Relaxed structures: La6Co6Ni6As11P

A second P atom was put on As sites at different distances from the first, in P-doped LaCoNiAs2. All runs used one cell of 30 atoms, in which the atoms and the lattice relaxed.

La6Co6Ni6As11P (C222), relaxed in r2SCAN:
{"group": "C222", "cell": {"a": 5.947, "b": 17.855, "c": 9.399}, "sites": [["As", "2c", 0, 0.5, 0.5], ["As", "4h", 0, 0.1669, 0.5], ["As", "4h", 0, 0.335, 0.5], ["As", "4k", 0.25, 0.25, 0.8662], ["As", "8l", 0.2497, 0.0832, 0.135], ["Co", "4k", 0.25, 0.25, 0.6101], ["Co", "8l", 0.2416, 0.0804, 0.3928], ["La", "4k", 0.25, 0.25, 0.2505], ["La", "8l", 0.2487, 0.0828, 0.7485], ["Ni", "2a", 0, 0, 0], ["Ni", "2b", 0, 0.5, 0], ["Ni", "4g", 0, 0.1664, 0], ["Ni", "4g", 0, 0.3337, 0], ["P", "2d", 0, 0, 0.5]]}

La6Co6Ni6As11P (C222), relaxed in PBEsol:
{"group": "C222", "cell": {"a": 5.875, "b": 17.64, "c": 9.349}, "sites": [["As", "2c", 0, 0.5, 0.5], ["As", "4h", 0, 0.1668, 0.5], ["As", "4h", 0, 0.335, 0.5], ["As", "4k", 0.25, 0.25, 0.8664], ["As", "8l", 0.2498, 0.0832, 0.1349], ["Co", "4k", 0.25, 0.25, 0.6129], ["Co", "8l", 0.2417, 0.0805, 0.3901], ["La", "4k", 0.25, 0.25, 0.2505], ["La", "8l", 0.2488, 0.0828, 0.7485], ["Ni", "2a", 0, 0, 0], ["Ni", "2b", 0, 0.5, 0], ["Ni", "4g", 0, 0.1663, 0], ["Ni", "4g", 0, 0.3337, 0], ["P", "2d", 0, 0, 0.5]]}

La6Co6Ni6As11P (C222), relaxed in r2SCAN+rVV10:
{"group": "C222", "cell": {"a": 5.924, "b": 17.788, "c": 9.366}, "sites": [["As", "2c", 0, 0.5, 0.5], ["As", "4h", 0, 0.1668, 0.5], ["As", "4h", 0, 0.335, 0.5], ["As", "4k", 0.25, 0.25, 0.8662], ["As", "8l", 0.2497, 0.0832, 0.135], ["Co", "4k", 0.25, 0.25, 0.6104], ["Co", "8l", 0.2418, 0.0805, 0.3923], ["La", "4k", 0.25, 0.25, 0.2504], ["La", "8l", 0.2488, 0.0828, 0.7487], ["Ni", "2a", 0, 0, 0], ["Ni", "2b", 0, 0.5, 0], ["Ni", "4g", 0, 0.1663, 0], ["Ni", "4g", 0, 0.3337, 0], ["P", "2d", 0, 0, 0.5]]}

La3Co3Ni3As5P (Cmme), close pair, relaxed in r2SCAN:
{"group": "Cmme", "cell": {"a": 5.929, "b": 17.785, "c": 9.39}, "sites": [["As", "4g", 0, 0.25, 0.8661], ["As", "8k", 0.25, 0.165, 0.5], ["As", "8m", 0, 0.0831, 0.1357], ["Co", "4g", 0, 0.25, 0.6097], ["Co", "8m", 0, 0.0776, 0.3956], ["La", "4g", 0, 0.25, 0.2517], ["La", "8m", 0, 0.0822, 0.7468], ["Ni", "4a", 0.25, 0, 0], ["Ni", "8j", 0.25, 0.1662, 0], ["P", "4b", 0.25, 0, 0.5]]}

La3Co3Ni3As5P (Cmme), close pair, relaxed in PBEsol:
{"group": "Cmme", "cell": {"a": 5.858, "b": 17.574, "c": 9.336}, "sites": [["As", "4g", 0, 0.25, 0.8662], ["As", "8k", 0.25, 0.165, 0.5], ["As", "8m", 0, 0.0832, 0.1359], ["Co", "4g", 0, 0.25, 0.6123], ["Co", "8m", 0, 0.0776, 0.3932], ["La", "4g", 0, 0.25, 0.2517], ["La", "8m", 0, 0.0823, 0.7468], ["Ni", "4a", 0.25, 0, 0], ["Ni", "8j", 0.25, 0.1662, 0], ["P", "4b", 0.25, 0, 0.5]]}

La3Co3Ni3As5P (Cmme), close pair, relaxed in r2SCAN+rVV10:
{"group": "Cmme", "cell": {"a": 5.905, "b": 17.721, "c": 9.358}, "sites": [["As", "4g", 0, 0.25, 0.8662], ["As", "8k", 0.25, 0.165, 0.5], ["As", "8m", 0, 0.0831, 0.1358], ["Co", "4g", 0, 0.25, 0.6101], ["Co", "8m", 0, 0.0777, 0.3952], ["La", "4g", 0, 0.25, 0.2515], ["La", "8m", 0, 0.0823, 0.747], ["Ni", "4a", 0.25, 0, 0], ["Ni", "8j", 0.25, 0.1662, 0], ["P", "4b", 0.25, 0, 0.5]]}

La3Co3Ni3As5P (P1), middle pair, relaxed in r2SCAN:
30
Lattice="4.2049 4.2042 0.0009 -8.4008 4.1951 -0.0016 0.0019 0.0001 9.3548" pbc="T T T"
Ni -4.214 4.212 0.009
Ni -2.105 6.312 0.01
As 0.004 2.098 1.231
As 0.009 6.299 1.238
As -4.201 6.306 1.256
La -6.316 4.203 2.334
La -2.092 4.194 2.321
La 2.116 4.202 2.383
Co 0.01 6.297 3.645
Co 0.003 2.028 3.682
Co -4.203 6.376 3.675
P -0.002 0.002 4.694
As -2.101 2.099 4.692
As 2.103 2.106 4.694
As -4.219 4.219 4.673
As 0.023 4.18 4.691
As -2.092 6.297 4.673
Co -6.369 4.196 5.686
Co -2.1 4.202 5.714
Co 2.17 4.201 5.753
La -4.198 2.097 7.03
La 0.002 2.09 7.022
La -4.197 6.311 7.016
P 2.112 4.2 8.045
As -6.323 4.219 8.114
As -2.076 4.18 8.129
Ni -2.097 1.911 9.316
Ni 2.12 2.274 9.314
Ni 0.193 4.203 9.313
Ni 4.035 4.191 9.316

La3Co3Ni3As5P (P1), middle pair, relaxed in PBEsol:
30
Lattice="4.15 4.1491 0.0007 -8.296 4.1452 -0.001 0.0013 0.0003 9.3117" pbc="T T T"
Ni -4.155 4.156 0.008
Ni -2.079 6.227 0.008
As 0.002 2.072 1.231
As 0.007 6.217 1.234
As -4.151 6.227 1.25
La -2.068 4.142 2.317
La -6.237 4.152 2.327
La 2.087 4.147 2.361
Co 0.003 2.003 3.633
Co 0.007 6.218 3.601
Co -4.152 6.296 3.632
P -0.004 0.002 4.672
As -2.074 2.071 4.67
As 2.075 2.079 4.671
As 0.022 4.127 4.668
As -4.167 4.166 4.654
As -2.07 6.219 4.654
Co -6.29 4.146 5.688
Co -2.075 4.149 5.717
Co 2.14 4.147 5.75
La 0.003 2.063 6.986
La -4.15 6.235 6.983
La 0.006 6.218 6.995
P 2.082 4.148 8.019
As -2.05 4.124 8.094
As -6.244 4.168 8.08
Ni -2.071 1.926 9.271
Ni 2.085 2.214 9.27
Ni 0.151 4.148 9.269
Ni 4.013 4.143 9.273

La3Co3Ni3As5P (P1), middle pair, relaxed in r2SCAN+rVV10:
30
Lattice="4.1872 4.1866 0.0009 -8.3672 4.1794 -0.0015 0.0017 0.0002 9.3265" pbc="T T T"
Ni -4.198 4.196 0.009
Ni -2.099 6.287 0.009
As 0.003 2.089 1.23
As 0.008 6.273 1.234
As -4.185 6.281 1.254
La -6.289 4.186 2.327
La -2.084 4.177 2.314
La 2.106 4.185 2.373
Co 0.009 6.272 3.63
Co 0.003 2.021 3.665
Co -4.186 6.349 3.66
P -0.002 0.002 4.68
As -2.093 2.09 4.678
As 2.094 2.097 4.679
As -4.202 4.202 4.659
As 0.022 4.163 4.676
As -2.085 6.272 4.659
Co -6.343 4.18 5.674
Co -2.092 4.185 5.701
Co 2.16 4.184 5.738
La 0.002 2.083 7
La -4.181 6.285 6.995
La 0.006 6.275 7.01
P 2.104 4.182 8.022
As -6.299 4.204 8.089
As -2.068 4.162 8.106
Ni -2.087 1.911 9.288
Ni 2.11 2.256 9.286
Ni 0.184 4.185 9.286
Ni 4.026 4.175 9.288

La3Co3Ni3As5P (P2), far pair, relaxed in r2SCAN:
{"group": "P2", "cell": {"a": 5.945, "b": 9.355, "c": 9.389, "beta": 108.45}, "sites": [["As", "1c", 0.5, 0.4995, 0], ["As", "1d", 0.5, 0.131, 0.5], ["As", "2e", 0.1662, 0.1338, 0.8328], ["As", "2e", 0.1668, 0.5017, 0.3339], ["As", "2e", 0.3344, 0.8677, 0.1698], ["As", "2e", 0.335, 0.5016, 0.67], ["Co", "1b", 0, 0.6178, 0.5], ["Co", "1d", 0.5, 0.3907, 0.5], ["Co", "2e", 0.1607, 0.3926, 0.8385], ["Co", "2e", 0.3217, 0.6079, 0.1604], ["La", "1b", 0, 0.2538, 0.5], ["La", "1d", 0.5, 0.7515, 0.5], ["La", "2e", 0.1661, 0.7505, 0.8345], ["La", "2e", 0.3318, 0.2493, 0.1663], ["Ni", "1a", 0, 0.001, 0], ["Ni", "1c", 0.5, 0.0011, 0], ["Ni", "2e", 0.1514, 0.9957, 0.3466], ["Ni", "2e", 0.3045, 0.9958, 0.6533], ["P", "1a", 0, 0.4997, 0], ["P", "1b", 0, 0.861, 0.5]]}

La3Co3Ni3As5P (P2), far pair, relaxed in PBEsol:
{"group": "P2", "cell": {"a": 5.87, "b": 9.309, "c": 9.275, "beta": 108.44}, "sites": [["As", "1c", 0.5, 0.4998, 0], ["As", "1d", 0.5, 0.1312, 0.5], ["As", "2e", 0.1663, 0.1338, 0.8327], ["As", "2e", 0.1667, 0.5016, 0.3339], ["As", "2e", 0.3347, 0.868, 0.1699], ["As", "2e", 0.3348, 0.5015, 0.6697], ["Co", "1b", 0, 0.6205, 0.5], ["Co", "1d", 0.5, 0.3872, 0.5], ["Co", "2e", 0.1608, 0.3898, 0.8384], ["Co", "2e", 0.3219, 0.6109, 0.1605], ["La", "1b", 0, 0.2526, 0.5], ["La", "1d", 0.5, 0.7511, 0.5], ["La", "2e", 0.1659, 0.7503, 0.8341], ["La", "2e", 0.3318, 0.2498, 0.1662], ["Ni", "1a", 0, 0.0009, 0], ["Ni", "1c", 0.5, 0.0009, 0], ["Ni", "2e", 0.1544, 0.9956, 0.3441], ["Ni", "2e", 0.3102, 0.9956, 0.6559], ["P", "1a", 0, 0.4999, 0], ["P", "1b", 0, 0.8622, 0.5]]}

La3Co3Ni3As5P (P2), far pair, relaxed in r2SCAN+rVV10:
{"group": "P2", "cell": {"a": 5.921, "b": 9.325, "c": 9.354, "beta": 108.44}, "sites": [["As", "1c", 0.5, 0.4996, 0], ["As", "1d", 0.5, 0.1312, 0.5], ["As", "2e", 0.1663, 0.1338, 0.8328], ["As", "2e", 0.1668, 0.5016, 0.3339], ["As", "2e", 0.3346, 0.8678, 0.1699], ["As", "2e", 0.335, 0.5015, 0.67], ["Co", "1b", 0, 0.6179, 0.5], ["Co", "1d", 0.5, 0.3902, 0.5], ["Co", "2e", 0.1608, 0.3922, 0.8384], ["Co", "2e", 0.322, 0.6084, 0.1605], ["La", "1b", 0, 0.2535, 0.5], ["La", "1d", 0.5, 0.7514, 0.5], ["La", "2e", 0.1662, 0.7506, 0.8345], ["La", "2e", 0.3319, 0.2493, 0.1663], ["Ni", "1a", 0, 0.001, 0], ["Ni", "1c", 0.5, 0.001, 0], ["Ni", "2e", 0.1521, 0.9957, 0.346], ["Ni", "2e", 0.3059, 0.9958, 0.6539], ["P", "1a", 0, 0.4997, 0], ["P", "1b", 0, 0.8611, 0.5]]}
